Relaxed structures: Sn5C4Ge

Biaxial strain was applied to Sn5C4Ge in the (0001) plane. Positive strain is tensile. Indices refer to the conventional cell of the ordered crystal (R3m). The atoms and the rest of the lattice relaxed, so that the only stress is the imposed one.

Sn5C4Ge (R3m), -1.5% biaxial strain in the (0001) plane, relaxed in rev-vdW-DF2 (VASP):
{"group": "R3m", "cell": {"a": 3.615, "c": 47.87}, "sites": [["C", "3a", 0, 0, 0.203], ["C", "3a", 0, 0, 0.5975], ["C", "3a", 0, 0, 0.8085], ["C", "3a", 0, 0, 0.9919], ["Ge", "3a", 0, 0, 0.4035], ["Sn", "3a", 0, 0, 0.038], ["Sn", "3a", 0, 0, 0.2491], ["Sn", "3a", 0, 0, 0.4601], ["Sn", "3a", 0, 0, 0.6435], ["Sn", "3a", 0, 0, 0.8548]]}

Sn5C4Ge (R3m), -0.75% biaxial strain in the (0001) plane, relaxed in rev-vdW-DF2 (VASP):
{"group": "R3m", "cell": {"a": 3.643, "c": 47.636}, "sites": [["C", "3a", 0, 0, 0.2029], ["C", "3a", 0, 0, 0.5975], ["C", "3a", 0, 0, 0.8082], ["C", "3a", 0, 0, 0.9921], ["Ge", "3a", 0, 0, 0.4033], ["Sn", "3a", 0, 0, 0.0384], ["Sn", "3a", 0, 0, 0.2492], ["Sn", "3a", 0, 0, 0.46], ["Sn", "3a", 0, 0, 0.6437], ["Sn", "3a", 0, 0, 0.8548]]}

Sn5C4Ge (R3m), +0.75% biaxial strain in the (0001) plane, relaxed in rev-vdW-DF2 (VASP):
{"group": "R3m", "cell": {"a": 3.698, "c": 46.833}, "sites": [["C", "3a", 0, 0, 0.2024], ["C", "3a", 0, 0, 0.5977], ["C", "3a", 0, 0, 0.8071], ["C", "3a", 0, 0, 0.9929], ["Ge", "3a", 0, 0, 0.4023], ["Sn", "3a", 0, 0, 0.0398], ["Sn", "3a", 0, 0, 0.2495], ["Sn", "3a", 0, 0, 0.4591], ["Sn", "3a", 0, 0, 0.6447], ["Sn", "3a", 0, 0, 0.8545]]}

Sn5C4Ge (R3m), +1.5% biaxial strain in the (0001) plane, relaxed in rev-vdW-DF2 (VASP):
{"group": "R3m", "cell": {"a": 3.725, "c": 46.579}, "sites": [["C", "3a", 0, 0, 0.2023], ["C", "3a", 0, 0, 0.5977], ["C", "3a", 0, 0, 0.8068], ["C", "3a", 0, 0, 0.993], ["Ge", "3a", 0, 0, 0.402], ["Sn", "3a", 0, 0, 0.0402], ["Sn", "3a", 0, 0, 0.2497], ["Sn", "3a", 0, 0, 0.459], ["Sn", "3a", 0, 0, 0.645], ["Sn", "3a", 0, 0, 0.8544]]}

Sn5C4Ge (R3m), +1.5% biaxial strain in the (0001) plane, other dimensions held, relaxed in rev-vdW-DF2 (VASP):
{"group": "R3m", "cell": {"a": 3.725, "c": 47.276}, "sites": [["C", "3a", 0, 0, 0.2025], ["C", "3a", 0, 0, 0.5977], ["C", "3a", 0, 0, 0.8072], ["C", "3a", 0, 0, 0.9928], ["Ge", "3a", 0, 0, 0.4021], ["Sn", "3a", 0, 0, 0.0397], ["Sn", "3a", 0, 0, 0.2495], ["Sn", "3a", 0, 0, 0.4592], ["Sn", "3a", 0, 0, 0.6446], ["Sn", "3a", 0, 0, 0.8545]]}
